Relaxed structures: Co3NiSi2

Films of Co3NiSi2 with (010) faces were cut to different thicknesses. Each has the bulk's composition, and bare surfaces. Indices refer to the conventional cell of the ordered crystal (P21/m). The in-plane lattice was held at the bulk's, and all atoms relaxed.

The (010) surface of Co3NiSi2 (P21/m), 3.7 Å film, relaxed in LDA (VASP):
12
Lattice="6.9135 -0.0001 0 -0.0918 4.7983 0 0 0 14.8292" pbc="T T F"
Si 2.997 1.001 6.445
Si 0.372 3.786 6.447
Co 0.583 1.448 6.459
Ni 5.144 2.4 6.496
Co 2.785 3.338 6.463
Co 5.187 0 6.689
Co 1.634 4.798 8.14
Ni 1.678 2.398 8.333
Si 6.449 1.012 8.383
Co 4.036 1.46 8.366
Co 6.238 3.351 8.37
Si 3.825 3.797 8.384

The (010) surface of Co3NiSi2 (P21/m), 5.5 Å film, relaxed in LDA (VASP):
18
Lattice="6.9135 -0.0001 0 -0.0918 4.7983 0 0 0 16.6584" pbc="T T F"
Ni 5.135 2.446 6.326
Si 2.961 1.054 6.459
Co 0.573 1.445 6.491
Co 2.783 3.446 6.491
Si 0.395 3.836 6.458
Co 5.181 0.047 6.604
Co 1.724 0.046 8.329
Si 6.341 0.949 8.329
Co 4.063 1.661 8.329
Ni 1.679 2.445 8.329
Co 6.209 3.229 8.329
Si 3.931 3.942 8.329
Co 5.181 0.047 10.054
Si 2.961 1.054 10.199
Co 0.573 1.445 10.168
Co 2.783 3.446 10.168
Si 0.395 3.836 10.2
Ni 5.135 2.446 10.333

The (010) surface of Co3NiSi2 (P21/m), 7.3 Å film, relaxed in LDA (VASP):
24
Lattice="6.9135 -0.0001 0 -0.0918 4.7983 0 0 0 18.4876" pbc="T T F"
Si 2.842 1.382 6.436
Si 0.438 3.977 6.425
Co 0.566 1.651 6.534
Ni 4.954 2.28 6.547
Co 2.784 3.836 6.539
Co 5.211 4.698 6.562
Co 1.521 0.131 8.32
Si 6.223 0.955 8.296
Co 6.403 3.236 8.34
Si 4.125 3.423 8.301
Co 3.873 0.848 8.355
Ni 1.888 2.542 8.383
Co 0.419 1.562 10.147
Ni 4.934 2.256 10.105
Co 2.949 3.95 10.133
Si 2.697 1.375 10.186
Si 0.599 3.843 10.191
Co 5.301 4.667 10.168
Co 1.61 0.101 11.926
Co 4.038 0.963 11.949
Ni 1.868 2.518 11.94
Co 6.256 3.147 11.954
Si 6.383 0.821 12.062
Si 3.98 3.416 12.052
